Crystal record: Ni3Pd (P-6m2)

Ni3Pd was built from Co3Pd (P-6m2; itself made from Co by substitution) by replacing Co by Ni.

Structure relaxed by PBE in the program VASP. Also run on that structure: r2SCAN (GPAW). Relaxed separately: the machine-learned potential MACE-MPA-0.

Computing times, on virtual CPUs of a shared server
Method | k-points | One run
PBE (VASP) | 16×16×5 | not given
r2SCAN (GPAW) | 16×16×5 | 8.3 min on 8 CPUs
MACE-MPA-0 | n/a | under 1 s on 1 CPU
One run is the wall time to compute the 4-atom cell from scratch, at fixed geometry with those k-points, plus any analysis of its bands, orbitals and charges, which differs between methods.

The plasma energy is the unscreened one, from the bands' slopes on the Fermi surface, which was sampled on a fine grid of its own, and not on the k-mesh. It is not the plasmon's energy, which is shifted by transitions between bands. Among metals that have been measured, Drude fits to optical data mostly come within 10% of such values for simple and noble metals. They are up to about 40% lower for transition metals and their compounds, and lower still for strongly correlated ones. The mean over directions is a root mean square. Bulk Ni3Pd was computed with parallel spins. At its relaxed geometry under PBE, the lower of two antiparallel starts ends within 15 meV per magnetic atom, so the true order is left open.

The crystal is hexagonal (P-6m2). Its primitive cell in extended XYZ format, in Å:
4
Lattice="2.6106 0 0 -1.3053 2.2608 0 0 0 8.296" pbc="T T T"
Ni 0 1.507 6.343
Ni 1.305 0.754 0
Ni 0 1.507 1.953
Pd 1.305 0.754 4.148

Method | Formation energy (eV/atom) | Spin moment per atom (μB) | Volume per atom (Å³) | Drude plasma energy (mean over directions), in eV
PBE | 0.095 | 0.59 | 12.24 | 5.85
MACE-MPA-0 | 0.090 | n/a | 12.23 | n/a
r2SCAN | n/a | 0.67 | n/a | n/a

It has no band gap in PBE, and the states at the Fermi level are mainly Ni d.

At 0 K, MACE-MPA-0 finds no imaginary vibration in a supercell of 64 atoms. In PBE it is unstable against its elements.